Crystal record: FeTl5Cd (Ama2)

This crystal was derived from FeAl6 (Cmcm) by replacing 16.7% of the Al by Cd in an ordered pattern, then replacing Al by Ga, then replacing Ga by Tl.

VASP relaxed the cell in PBEsol, with PBE PAW potentials (Fe, Cd, Tl_d), a 450 eV cutoff, Gaussian smearing of 0.1 eV. That geometry also served for r2SCAN (VASP). A copy was also relaxed with the machine-learned potential SevenNet-l3i5.

Computing times, on virtual CPUs of a shared Intel Xeon server
Method | k-points | One run
PBEsol (VASP) | 6×6×3 | not given
r2SCAN (VASP) | 6×6×3 | not given
SevenNet-l3i5 | n/a | under 1 s on 1 CPU
PBEsol+DMFT (w2dynamics) | 6×6×4 | 17 min on 8 CPUs
One run is the wall time to compute the 14-atom cell from scratch, at fixed geometry with those k-points, plus any analysis of its bands, orbitals and charges, which differs between methods. DMFT's k-points and times are for primitive cells, which can have fewer atoms, and one run covers its bands and all the iterations of its loop.

The spins were started parallel, and another order may lie lower.

The crystal is orthorhombic (Ama2). Its primitive cell in fractional coordinates:
a, b, c = 6.006, 6.006, 9.637 Å; α, β, γ = 90°, 90°, 80.71°
Tl 0.1676 0.1676 0
Tl 0.8135 0.8135 0
Tl 0.8135 0.8135 0.5
Tl 0.1676 0.1676 0.5
Tl 0.6539 0.3416 0.0902
Tl 0.3416 0.6539 0.9098
Tl 0.3416 0.6539 0.5902
Tl 0.6539 0.3416 0.4098
Tl 0.5568 0.1318 0.75
Tl 0.1318 0.5568 0.25
Cd 0.4533 0.9228 0.25
Cd 0.9228 0.4533 0.75
Fe 0.9521 0.0299 0.25
Fe 0.0299 0.9521 0.75

At 0 K, SevenNet-l3i5 finds no imaginary vibration in a supercell of 56 atoms. In PBEsol it is unstable against its elements.

Formation energy (eV/atom): PBEsol gives 0.288, SevenNet-l3i5 gives 0.252
Spin moment per atom (μB): PBEsol gives 0.38, r2SCAN gives 0.40
Volume per atom (Å³): PBEsol gives 24.51, SevenNet-l3i5 gives 27.50
Bulk modulus (GPa): SevenNet-l3i5 gives 23

It has no band gap in PBEsol, and the states at the Fermi level are mainly Fe d. Dynamical mean-field theory (PBEsol+DMFT in w2dynamics; U = 6.6 eV and J = 0.82 eV on Fe d) describes the paramagnet at 600 K. Such results depend on U and J. The paramagnet is a metal whose carriers scatter strongly off the large moments of Fe, so no mass enhancement is given. It has unscreened d moments of up to 2.6 μB.